Crystal record: Ti4PAsBiSb (P2/m)

Ti4PAsBiSb was built from Sc4PAsSb2 (P2/m) by replacing 50% of the Sb by Bi in an ordered pattern, then replacing Sc by Ti.

How was it computed?
The geometry is from r2SCAN (500 eV cutoff) under symmetry constraints. Values from the hybrid HSE06, PBEsol and the machine-learned potential MACE-MPA-0 follow a separate relaxation.

Computing times, on virtual CPUs of a shared AMD EPYC server
Method | k-points | One run
r2SCAN | 6×9×5 | 65 s on 1 CPU
PBEsol | 6×9×5 | 52 s on 1 CPU
r2SCAN+SOC | 6×9×5 | 94 s on 2 CPUs
HSE06 | 5×7×4 | 44 s on 4 CPUs
MACE-MPA-0 | n/a | under 1 s on 1 CPU
One run is the wall time to compute the 8-atom cell from scratch, at fixed geometry with those k-points, plus any analysis of its bands, orbitals and charges, which differs between methods.

The formation energy's elemental references include orthorhombic P. HSE06 tends to make a metal's bands too wide and its moments too large, so a GGA is often nearer to measurement. The density of states is a broadened average over interpolated bands, and can be 20% or more from the value at the Fermi level itself.

Where are the atoms?
The crystal is monoclinic (P2/m). Its primitive cell in POSCAR format:
Ti4PAsBiSb
1.0
6.4829 0 0.0064
0 3.6904 0
-2.1439 0 6.4265
P Ti As Bi Sb
1 4 1 1 1
Direct
0.5 0 0.5
0.2556 0 0.7006
0.7444 0 0.2994
0.2854 0.5 0.3064
0.7146 0.5 0.6936
0 0.5 0.5
0 0 0
0.5 0.5 0

What does the calculation predict?
Property | r2SCAN | HSE06 | PBEsol | MACE-MPA-0
Formation energy (eV/atom) | −0.761 | −0.741 | −0.729 | −0.669
Volume per atom (Å³) | 19.22 | 18.83 | 18.65 | 19.06
Bulk modulus (GPa) | n/a | 112 | 109 | 91
Density of states at E_F (states/eV per atom) | 0.64 | 0.38 | 0.65 | n/a
Shear modulus (GPa) | n/a | 61 | 55 | 40
Debye temperature from elasticity (K) | n/a | 368 | 352 | 302
Highest phonon at Γ (cm⁻¹) | 436 | 468 | 449 | 393

It has no band gap in r2SCAN, and the states at the Fermi level are mainly Ti d. It has none in HSE06 either.

What is known of its stability?
At 0 K, r2SCAN finds no imaginary vibration at the zone centre.